Relaxed structures: Au3Ag

One point defect at a time was put into Au3Ag: Au-on-Ag antisite; Au vacancy. The perfect cell has 32 atoms. Its lattice was held, and the atoms relaxed.

Au3Ag (Pm-3m), relaxed in r2SCAN (VASP):
{"group": "Pm-3m", "cell": {"a": 4.117}, "sites": [["Ag", "1b", 0.5, 0.5, 0.5], ["Au", "3d", 0, 0, 0.5]]}

A neutral Au-on-Ag antisite in Au3Ag (Pm-3m), 32-atom cell, relaxed in r2SCAN (VASP):
{"group": "Pm-3m", "cell": {"a": 8.235}, "sites": [["Ag", "1b", 0.5, 0.5, 0.5], ["Ag", "3c", 0, 0.5, 0.5], ["Ag", "3d", 0, 0, 0.5], ["Au", "1a", 0, 0, 0], ["Au", "12i", 0, 0.2506, 0.2506], ["Au", "12j", 0.25, 0.25, 0.5]]}

A neutral Au-on-Ag antisite in Au3Ag (Pm-3m), 32-atom cell, relaxed in PBEsol (VASP):
{"group": "Pm-3m", "cell": {"a": 8.14}, "sites": [["Ag", "1b", 0.5, 0.5, 0.5], ["Ag", "3c", 0, 0.5, 0.5], ["Ag", "3d", 0, 0, 0.5], ["Au", "1a", 0, 0, 0], ["Au", "12i", 0, 0.2505, 0.2505], ["Au", "12j", 0.2501, 0.2501, 0.5]]}

A neutral Au vacancy in Au3Ag (Pm-3m), 32-atom cell, relaxed in r2SCAN (VASP):
{"group": "P4/mmm", "cell": {"a": 8.235, "c": 8.235}, "sites": [["Ag", "4j", 0.2444, 0.2444, 0], ["Ag", "4k", 0.2509, 0.2509, 0.5], ["Au", "1b", 0, 0, 0.5], ["Au", "1c", 0.5, 0.5, 0], ["Au", "1d", 0.5, 0.5, 0.5], ["Au", "2e", 0, 0.5, 0.5], ["Au", "2f", 0, 0.5, 0], ["Au", "8s", 0, 0.2453, 0.2476], ["Au", "8t", 0.2487, 0.5, 0.2484]]}

A neutral Au vacancy in Au3Ag (Pm-3m), 32-atom cell, relaxed in PBEsol (VASP):
{"group": "P4/mmm", "cell": {"a": 8.14, "c": 8.14}, "sites": [["Ag", "4j", 0.2443, 0.2443, 0], ["Ag", "4k", 0.2505, 0.2505, 0.5], ["Au", "1b", 0, 0, 0.5], ["Au", "1c", 0.5, 0.5, 0], ["Au", "1d", 0.5, 0.5, 0.5], ["Au", "2e", 0, 0.5, 0.5], ["Au", "2f", 0, 0.5, 0], ["Au", "8s", 0, 0.2459, 0.2478], ["Au", "8t", 0.2489, 0.5, 0.2483]]}
